Relaxed structures: BaTiO3

In BaTiO3, every Ti atom was replaced by Ru or Pb. Each began in the structure of BaTiO3, and the atoms and the lattice relaxed within its symmetry.

BaTiO3 (R3m), relaxed in PBE (CP2K):
{"group": "R3m", "cell": {"a": 5.766, "c": 7.128}, "sites": [["Ba", "3a", 0, 0, 0.0026], ["O", "9b", 0.171, 0.342, 0.3162], ["Ti", "3a", 0, 0, 0.5199]]}

BaRuO3 (Pm-3m), spin-polarized, relaxed in PBEsol (VASP):
{"group": "Pm-3m", "cell": {"a": 3.972}, "sites": [["Ba", "1b", 0.5, 0.5, 0.5], ["O", "3d", 0, 0, 0.5], ["Ru", "1a", 0, 0, 0]]}

BaRuO3 (Pm-3m), spin-polarized, relaxed in PBE (CP2K) (doubtful):
{"group": "Pm-3m", "cell": {"a": 4.074}, "sites": [["Ba", "1b", 0.5, 0.5, 0.5], ["O", "3d", 0, 0, 0.5], ["Ru", "1a", 0, 0, 0]]}

BaPbO3 (R3m), unstable to distortion according to a learned potential, relaxed in PBEsol (VASP):
{"group": "R3m", "cell": {"a": 6.06, "c": 7.42}, "sites": [["Ba", "3a", 0, 0, 0.9963], ["O", "9b", 0.0013, 0.5007, 0.9933], ["Pb", "3a", 0, 0, 0.495]]}

BaPbO3 (R3m), unstable to distortion according to a learned potential, relaxed in r2SCAN (VASP):
{"group": "R3m", "cell": {"a": 6.077, "c": 7.442}, "sites": [["Ba", "3a", 0, 0, 0.9938], ["O", "9b", 0.1668, 0.3336, 0.3277], ["Pb", "3a", 0, 0, 0.494]]}

BaPbO3 (R3m), unstable to distortion according to a learned potential, relaxed in PBE (CP2K):
{"group": "R3m", "cell": {"a": 6.218, "c": 7.621}, "sites": [["Ba", "3a", 0, 0, 0.002], ["O", "9b", 0.0049, 0.5025, 0.9906], ["Pb", "3a", 0, 0, 0.4973]]}
